Relaxed structures: In3PSb2

In In3PSb2, one P atom in 6 (site 2 of 2) was replaced by Se or Sn. All runs used one cell of 36 atoms, in which the atoms and the lattice relaxed.

In3PSb2 (P3m1), relaxed in vdW-DF3-opt2 (Quantum ESPRESSO):
{"group": "P3m1", "cell": {"a": 4.492, "c": 22.077}, "sites": [["In", "1a", 0, 0, 0.0005], ["In", "1a", 0, 0, 0.4999], ["In", "1b", "1/3", "2/3", 0.1769], ["In", "1b", "1/3", "2/3", 0.6474], ["In", "1c", "2/3", "1/3", 0.3528], ["In", "1c", "2/3", "1/3", 0.8241], ["P", "1a", 0, 0, 0.6171], ["P", "1c", "2/3", "1/3", 0.4686], ["Sb", "1a", 0, 0, 0.1286], ["Sb", "1b", "1/3", "2/3", 0.3045], ["Sb", "1b", "1/3", "2/3", 0.7769], ["Sb", "1c", "2/3", "1/3", 0.9526]]}

Se substituting for P (site 2 of 2) in In3PSb2 (P3m1), 1 in 6, relaxed in r2SCAN (VASP):
{"group": "P31m", "cell": {"a": 7.821, "c": 21.987}, "sites": [["In", "1a", 0, 0, 0.5052], ["In", "1a", 0, 0, 0.9989], ["In", "2b", "1/3", "2/3", 0.5022], ["In", "2b", "1/3", "2/3", 0.9995], ["In", "3c", 0, 0.3332, 0.6496], ["In", "3c", 0, 0.3349, 0.1743], ["In", "3c", 0, 0.6436, 0.3495], ["In", "3c", 0, 0.6663, 0.8244], ["P", "2b", "1/3", "2/3", 0.3849], ["P", "3c", 0, 0.3333, 0.5328], ["Sb", "1a", 0, 0, 0.8703], ["Sb", "2b", "1/3", "2/3", 0.8709], ["Sb", "3c", 0, 0.3329, 0.0457], ["Sb", "3c", 0, 0.6665, 0.6959], ["Sb", "3c", 0, 0.6676, 0.221], ["Se", "1a", 0, 0, 0.3814]]}

Se substituting for P (site 2 of 2) in In3PSb2 (P3m1), 1 in 6, relaxed in PBEsol (VASP):
{"group": "P31m", "cell": {"a": 7.777, "c": 21.873}, "sites": [["In", "1a", 0, 0, 0.5051], ["In", "1a", 0, 0, 0.9989], ["In", "2b", "1/3", "2/3", 0.5024], ["In", "2b", "1/3", "2/3", 0.9994], ["In", "3c", 0, 0.3329, 0.6494], ["In", "3c", 0, 0.3349, 0.1744], ["In", "3c", 0, 0.6442, 0.3496], ["In", "3c", 0, 0.6664, 0.8243], ["P", "2b", "1/3", "2/3", 0.3849], ["P", "3c", 0, 0.3334, 0.5326], ["Sb", "1a", 0, 0, 0.8704], ["Sb", "2b", "1/3", "2/3", 0.8709], ["Sb", "3c", 0, 0.333, 0.0458], ["Sb", "3c", 0, 0.6663, 0.6959], ["Sb", "3c", 0, 0.6677, 0.2211], ["Se", "1a", 0, 0, 0.381]]}

Se substituting for P (site 2 of 2) in In3PSb2 (P3m1), 1 in 6, relaxed in vdW-DF3-opt2 (Quantum ESPRESSO):
{"group": "P31m", "cell": {"a": 7.837, "c": 22.043}, "sites": [["In", "1a", 0, 0, 0.5051], ["In", "1a", 0, 0, 0.9988], ["In", "2b", "1/3", "2/3", 0.5027], ["In", "2b", "1/3", "2/3", 0.9994], ["In", "3c", 0, 0.333, 0.6497], ["In", "3c", 0, 0.3355, 0.1742], ["In", "3c", 0, 0.6442, 0.3493], ["In", "3c", 0, 0.6663, 0.8244], ["P", "2b", "1/3", "2/3", 0.3851], ["P", "3c", 0, 0.3336, 0.5327], ["Sb", "1a", 0, 0, 0.8704], ["Sb", "2b", "1/3", "2/3", 0.8709], ["Sb", "3c", 0, 0.333, 0.0458], ["Sb", "3c", 0, 0.6664, 0.6959], ["Sb", "3c", 0, 0.6682, 0.2209], ["Se", "1a", 0, 0, 0.381]]}

Sn substituting for P (site 2 of 2) in In3PSb2 (P3m1), 1 in 6, spin-polarized, relaxed in r2SCAN (VASP):
{"group": "P31m", "cell": {"a": 7.814, "c": 22.069}, "sites": [["In", "1a", 0, 0, 0.5053], ["In", "1a", 0, 0, 0.9981], ["In", "2b", "1/3", "2/3", 0.5002], ["In", "2b", "1/3", "2/3", 0.9997], ["In", "3c", 0, 0.3299, 0.1742], ["In", "3c", 0, 0.336, 0.6495], ["In", "3c", 0, 0.6467, 0.3512], ["In", "3c", 0, 0.6661, 0.8243], ["P", "2b", "1/3", "2/3", 0.383], ["P", "3c", 0, 0.3367, 0.534], ["Sb", "1a", 0, 0, 0.8705], ["Sb", "2b", "1/3", "2/3", 0.8715], ["Sb", "3c", 0, 0.3318, 0.0458], ["Sb", "3c", 0, 0.6622, 0.2207], ["Sb", "3c", 0, 0.6687, 0.6968], ["Sn", "1a", 0, 0, 0.3785]]}

Sn substituting for P (site 2 of 2) in In3PSb2 (P3m1), 1 in 6, spin-polarized, relaxed in PBEsol (VASP):
{"group": "P31m", "cell": {"a": 7.774, "c": 21.953}, "sites": [["In", "1a", 0, 0, 0.5059], ["In", "1a", 0, 0, 0.9981], ["In", "2b", "1/3", "2/3", 0.5003], ["In", "2b", "1/3", "2/3", 0.9996], ["In", "3c", 0, 0.3302, 0.1744], ["In", "3c", 0, 0.3358, 0.649], ["In", "3c", 0, 0.6462, 0.3517], ["In", "3c", 0, 0.6661, 0.824], ["P", "2b", "1/3", "2/3", 0.3829], ["P", "3c", 0, 0.3362, 0.5334], ["Sb", "1a", 0, 0, 0.8705], ["Sb", "2b", "1/3", "2/3", 0.8714], ["Sb", "3c", 0, 0.3318, 0.0459], ["Sb", "3c", 0, 0.6627, 0.2212], ["Sb", "3c", 0, 0.6688, 0.6965], ["Sn", "1a", 0, 0, 0.3786]]}
